Relaxed structures from a DFT study of interstitial Fe in GaN (P63mc)

They can include metastable forms and reference structures, such as a clean host or a free molecule. Learned potentials proposed many of the starting structures, and made any amorphous part.

A periodic cell (FeGa36N36, charge +2, net moment 4 μB), relaxed in DD-RSH-CAM:
73
Lattice="9.5516 0 0 4.7758 8.2719 0 0 0 10.3689" pbc="T T T"
Ga 3.212 1.837 0.004
Ga 6.38 1.835 0.005
Ga 4.794 4.582 0.006
Ga 7.968 4.583 0.001
Ga 11.169 4.583 0.001
Ga 9.568 7.356 0
Fe 4.791 8.261 1.156
N 9.564 1.827 1.936
N 7.968 4.582 1.949
N 6.379 7.342 1.937
N 9.563 7.345 1.949
N 12.745 7.34 1.938
N 3.217 1.84 1.958
N 6.36 1.839 1.959
N 4.788 4.56 1.958
N 11.159 4.582 1.95
Ga 4.789 0.911 2.604
Ga 3.199 3.665 2.605
Ga 6.379 3.665 2.605
Ga 9.564 3.684 2.594
Ga 7.987 6.415 2.593
Ga 11.14 6.414 2.595
Ga 1.713 0.973 2.709
Ga 7.863 0.97 2.711
Ga 4.785 6.297 2.712
N 4.794 0.918 4.55
N 9.569 3.663 4.538
N 7.971 6.432 4.537
N 11.167 6.431 4.539
N 1.617 0.917 4.603
N 7.971 0.917 4.603
N 3.207 3.668 4.551
N 6.381 3.668 4.551
N 4.794 6.419 4.604
Ga 3.222 1.843 5.218
Ga 6.365 1.843 5.219
Ga 9.569 1.844 5.211
Ga 4.793 4.565 5.22
Ga 7.971 4.586 5.164
Ga 11.167 4.585 5.164
Ga 6.395 7.34 5.211
Ga 12.742 7.34 5.212
Ga 9.568 7.353 5.164
N 7.965 4.58 7.111
N 11.164 4.579 7.111
N 9.564 7.351 7.11
N 3.202 1.831 7.161
N 6.378 1.83 7.163
N 9.564 1.833 7.165
N 4.789 4.58 7.164
N 6.385 7.34 7.166
N 12.743 7.339 7.167
Ga 9.565 3.697 7.717
Ga 8 6.408 7.717
Ga 11.129 6.407 7.717
Ga 1.614 0.915 7.758
Ga 4.79 0.906 7.781
Ga 7.967 0.913 7.762
Ga 3.194 3.668 7.782
Ga 6.385 3.668 7.782
Ga 4.789 6.416 7.762
N 4.796 0.91 9.739
N 3.201 3.673 9.74
N 6.388 3.671 9.74
N 9.569 3.752 9.677
N 8.048 6.385 9.676
N 11.089 6.385 9.675
N 1.603 0.908 9.75
N 7.994 0.902 9.758
N 4.793 6.447 9.758
Ga 9.573 1.984 10.196
Ga 6.52 7.274 10.195
Ga 12.615 7.267 10.2

A periodic cell (FeGa36N36, net moment 4 μB), relaxed in DD-RSH-CAM:
73
Lattice="9.5516 0 0 4.7758 8.2719 0 0 0 10.3689" pbc="T T T"
Ga 3.196 1.843 0.001
Ga 6.366 1.843 0.001
Ga 4.78 4.591 0.001
Ga 7.958 4.591 0.003
Ga 11.156 4.591 0.003
Ga 9.557 7.362 0.003
Fe 0.008 0.001 0.989
N 3.204 1.847 1.954
N 6.355 1.846 1.954
N 9.558 1.862 1.979
N 4.78 4.576 1.954
N 7.964 4.594 1.952
N 11.147 4.593 1.952
N 6.395 7.34 1.982
N 12.718 7.338 1.977
N 9.555 7.352 1.952
Ga 4.779 0.916 2.599
Ga 3.187 3.676 2.599
Ga 6.372 3.675 2.599
Ga 9.556 3.691 2.606
Ga 7.978 6.423 2.607
Ga 11.134 6.424 2.605
Ga 1.662 0.955 2.65
Ga 7.895 0.953 2.654
Ga 4.777 6.356 2.654
N 4.782 0.924 4.547
N 3.193 3.676 4.548
N 6.371 3.676 4.548
N 11.148 6.434 4.55
N 1.604 0.923 4.575
N 7.959 0.924 4.579
N 9.558 3.678 4.551
N 4.782 6.427 4.578
N 7.967 6.434 4.551
Ga 3.2 1.845 5.2
Ga 6.363 1.846 5.202
Ga 9.558 1.843 5.191
Ga 4.782 4.585 5.203
Ga 7.961 4.594 5.176
Ga 11.155 4.594 5.175
Ga 6.378 7.352 5.191
Ga 9.558 7.359 5.175
Ga 12.737 7.351 5.19
N 3.191 1.839 7.147
N 6.365 1.839 7.148
N 9.554 1.839 7.147
N 7.954 4.589 7.121
N 11.154 4.589 7.121
N 6.373 7.349 7.147
N 12.735 7.349 7.147
N 9.554 7.36 7.121
N 4.778 4.59 7.15
Ga 9.554 3.692 7.729
Ga 7.977 6.423 7.729
Ga 11.131 6.423 7.728
Ga 1.599 0.92 7.766
Ga 4.778 0.918 7.779
Ga 7.957 0.919 7.765
Ga 3.187 3.674 7.779
Ga 6.37 3.674 7.78
Ga 4.778 6.429 7.767
N 1.607 0.926 9.731
N 4.781 0.918 9.734
N 7.957 0.925 9.732
N 3.187 3.679 9.734
N 6.374 3.679 9.735
N 9.556 3.75 9.684
N 4.782 6.431 9.735
N 8.029 6.396 9.684
N 11.083 6.396 9.683
Ga 9.556 1.985 10.27
Ga 6.503 7.28 10.273
Ga 12.608 7.28 10.269

A periodic cell (FeGa36N36, charge +2, net moment 4 μB), relaxed in DD-RSH-CAM:
73
Lattice="9.5516 0 0 4.7758 8.2719 0 0 0 10.3689" pbc="T T T"
Ga 6.4 1.84 0.005
Ga 9.562 1.836 0.007
Ga 4.8 4.584 0
Ga 7.978 4.58 0.007
Ga 11.153 4.584 0
Ga 12.752 7.354 0
Fe 7.978 8.262 1.16
N 3.195 1.823 1.934
N 4.79 4.581 1.949
N 11.152 4.582 1.948
N 6.377 7.34 1.937
N 9.559 7.343 1.935
N 12.746 7.345 1.949
N 6.4 1.839 1.959
N 9.545 1.839 1.96
N 7.972 4.561 1.96
Ga 7.972 0.91 2.604
Ga 3.195 3.683 2.593
Ga 6.381 3.666 2.605
Ga 9.563 3.665 2.606
Ga 4.771 6.413 2.594
Ga 11.17 6.414 2.592
Ga 1.495 0.967 2.713
Ga 4.896 0.973 2.71
Ga 7.967 6.298 2.713
N 7.978 0.92 4.55
N 3.201 3.664 4.536
N 4.797 6.43 4.537
N 11.155 6.431 4.535
N 1.602 0.917 4.605
N 4.801 0.917 4.603
N 6.392 3.667 4.55
N 9.563 3.667 4.551
N 7.977 6.419 4.605
Ga 3.201 1.844 5.21
Ga 6.406 1.844 5.22
Ga 9.549 1.843 5.221
Ga 4.799 4.584 5.164
Ga 7.977 4.566 5.222
Ga 11.154 4.585 5.164
Ga 6.372 7.339 5.211
Ga 9.579 7.34 5.21
Ga 12.752 7.354 5.164
N 4.797 4.579 7.11
N 11.148 4.58 7.111
N 12.748 7.352 7.11
N 3.197 1.833 7.164
N 6.387 1.831 7.162
N 9.562 1.83 7.165
N 7.973 4.58 7.165
N 6.375 7.339 7.166
N 9.57 7.34 7.164
Ga 3.197 3.698 7.717
Ga 4.761 6.407 7.717
Ga 11.184 6.408 7.716
Ga 1.6 0.912 7.761
Ga 4.798 0.915 7.757
Ga 7.974 0.905 7.782
Ga 6.378 3.669 7.783
Ga 9.569 3.668 7.783
Ga 7.973 6.417 7.761
N 4.792 0.912 9.748
N 7.981 0.909 9.739
N 3.201 3.75 9.676
N 6.384 3.675 9.74
N 9.573 3.672 9.74
N 4.724 6.386 9.675
N 11.23 6.386 9.676
N 1.625 0.903 9.757
N 7.977 6.444 9.757
Ga 3.208 1.981 10.196
Ga 6.25 7.268 10.203
Ga 9.702 7.277 10.194
